Relaxed structures: Co3V2Si4

One point defect at a time was put into Co3V2Si4: Co vacancy (next to 8 Si); Si interstitial. The perfect cell has 36 atoms. Its lattice was held, and the atoms relaxed.

A neutral Co vacancy (next to 8 Si) in Co3V2Si4 (P-3m1), 36-atom cell, relaxed in PBEsol (Quantum ESPRESSO):
{"group": "P-3m1", "cell": {"a": 7.483, "c": 9.6}, "sites": [["Co", "2d", "1/3", "2/3", 0.1662], ["Co", "3f", 0, 0.5, 0.5], ["Co", "6i", 0.1659, 0.3318, 0.8273], ["Si", "2c", 0, 0, 0.2646], ["Si", "2d", "1/3", "2/3", 0.4123], ["Si", "6i", 0.0014, 0.5007, 0.2565], ["Si", "6i", 0.167, 0.334, 0.5849], ["V", "2d", "1/3", "2/3", 0.9045], ["V", "6i", 0.166, 0.3321, 0.0933]]}

A neutral Si interstitial in Co3V2Si4 (P-3m1), 36-atom cell, relaxed in PBEsol (Quantum ESPRESSO):
37
Lattice="7.4826 0 0 -3.7413 6.4801 0 0 0 9.5997" pbc="T T T"
V -3.709 6.461 0.071
Si -1.714 5.31 0.844
V 3.789 2.133 0.942
V 0.043 2.198 0.945
V 1.859 5.344 0.945
Co 1.914 1.052 1.645
Co 3.787 4.297 1.645
Co 5.638 1.065 1.652
Co 0.063 4.284 1.68
Si -1.837 3.217 2.521
Si 1.945 3.197 2.513
Si 0.037 6.462 2.521
Si -3.718 6.466 2.58
Si 1.927 1.039 4.003
Si 5.645 1.061 4.022
Si 0.053 4.29 3.988
Si 3.805 4.292 4.003
Co -1.809 3.219 4.827
Co 1.924 3.209 4.809
Co 0.049 6.437 4.827
Co -3.697 6.454 4.85
Si 0.058 2.146 5.642
Si 3.791 2.131 5.6
Si -1.814 5.367 5.648
Si 1.912 5.357 5.642
Si -1.795 3.224 7.129
Si 1.903 3.221 7.132
Si 0.051 6.423 7.129
Si -3.691 6.451 7.124
Co 3.792 2.131 7.891
Co 0.054 2.128 8.023
Co -1.825 5.374 8.017
Co 1.925 5.369 8.023
V 2.012 1.087 8.72
V 5.571 1.103 8.703
V 3.806 4.194 8.72
V 0.055 4.289 8.72
